Au8Zn3 (C2/m)

Au8Zn3 was modelled from Au8Ag3 (C2/m) by replacing Ag by Zn.

How was it computed?
Structure relaxed by r2SCAN in our DFT code. Relaxed separately: PBEsol (our DFT code) and the machine-learned potential PET-OMat-S.

Computing times, on virtual CPUs of a shared AMD EPYC server
Method | k-points | One run
r2SCAN (our DFT code) | 8×8×3 | 84 s on 1 CPU
PBEsol (our DFT code) | 8×8×3 | 61 s on 1 CPU
TM (VASP) | 8×8×3 | not given
r2SCAN+SOC (our DFT code) | 8×8×3 | 2.2 min on 4 CPUs
HSE06 (our DFT code) | 8×8×3 | 51 s on 8 CPUs
PET-OMat-S | n/a | under 1 s on 1 CPU
One run is the wall time to compute the 11-atom cell from scratch, at fixed geometry with those k-points, plus any analysis of its bands, orbitals and charges, which differs between methods.

The density of states is a broadened average over interpolated bands, and can be 20% or more from the value at the Fermi level itself.

What does the calculation predict?
Property | r2SCAN | PBEsol | PET-OMat-S
Formation energy (eV/atom) | −0.142 | −0.148 | −0.155
Volume per atom (Å³) | 16.61 | 16.18 | 17.11
Bulk modulus (GPa) | 137 | 155 | 119
Density of states within 0.4 eV of E_F (states/eV per atom) | 0.25 | 0.26 | n/a
Shear modulus (GPa) | 29 | n/a | 23
Debye temperature from elasticity (K) | 178 | n/a | 158
Highest phonon at Γ (cm⁻¹) | n/a | 158 | 147

It has no band gap in r2SCAN. It has none in HSE06 either.

What is known of its stability?
At 0 K, PBEsol finds no imaginary vibration at the zone centre, though PET-OMat-S finds a vibration that is very soft or unstable.

Where are the atoms?
Monoclinic, C2/m (No. 12), with a = 9.639 Å, b = 3.683 Å, c = 10.697 Å, β = 105.7°
Zn 2a (0, 0, 0), 4i (0.091, 0, 0.6352)
Au 4i (0.202, 0, 0.2799), 4i (0.708, 0, 0.0819), 4i (0.376, 0, 0.5480), 4i (0.457, 0, 0.1861)